Computed properties of Li2SeI6 (R-3)

The starting structure is a calculated one, made by putting other elements into a structure from the Materials Project or the Crystallography Open Database and relaxing it with the learned potential PET-OMat.

VASP relaxed the cell in HSE06+D3, with PBE PAW potentials (Li_sv, Se, I_GW), a 520 eV cutoff, Gaussian smearing of 0.02 eV, 25% exact exchange screened at 0.2 1/Å, Pulay mixing, and energies, forces and stresses corrected to twice the k-points along each axis by r2SCAN's change. A copy was also relaxed with r2SCAN+D3(BJ) (our DFT code) and the machine-learned potential MACE-MPA-0+D3(BJ).

Computing times, on virtual CPUs of a shared AMD EPYC server
Method | k-points | One run
HSE06+D3 (VASP) | 2×2×2 | not given
r2SCAN+D3(BJ) (our DFT code) | 4×4×4 | 40 s on 1 CPU
r2SCAN+D4 (VASP) | 4×4×4 | not given
MS0 (VASP) | 4×4×4 | not given
HISS+SOC (our DFT code) | 2×2×2 | 2.4 min on 2 CPUs
MACE-MPA-0+D3(BJ) | n/a | under 1 s on 1 CPU
One run is the wall time to compute the 9-atom cell from scratch, at fixed geometry with those k-points, plus any analysis of its bands, orbitals and charges, which differs between methods. Semilocal runs correct the energies, forces and stresses of HSE06+D3 (VASP) for a coarse k-mesh, and a single run's time leaves them out.

Spin-orbit coupling is left out of the properties listed below, though the crystal holds I. The formation energy's elemental references include the I2 molecule. HSE06+D3 (VASP): In tests on layered crystals, this functional mostly had a layer's own lattice within 1%, but put the layers 2 to 3% too far apart. The HSE06+D3 k-mesh is coarse, which can put its gap about 0.05 eV off.

The crystal is trigonal (R-3). Its primitive cell in POSCAR format:
Li2SeI6
1.0
3.5743 2.0636 6.845
-3.5743 2.0636 6.845
0 -4.1273 6.845
Li Se I
2 1 6
Direct
0.668 0.668 0.668
0.332 0.332 0.332
0 0 0
0.24 0.606 0.9152
0.76 0.394 0.0848
0.606 0.9152 0.24
0.394 0.0848 0.76
0.9152 0.24 0.606
0.0848 0.76 0.394

Method | Band gap (eV) | Formation energy (eV/atom) | Volume per atom (Å³) | Bulk modulus (GPa)
HSE06+D3 | 2.50 | n/a | 33.66 | n/a
r2SCAN+D3(BJ) | 1.80 | −0.849 | 33.07 | n/a
MACE-MPA-0+D3(BJ) | n/a | −0.858 | 32.66 | 17

At 0 K, rVV10 in our DFT code finds no imaginary vibration at the zone centre.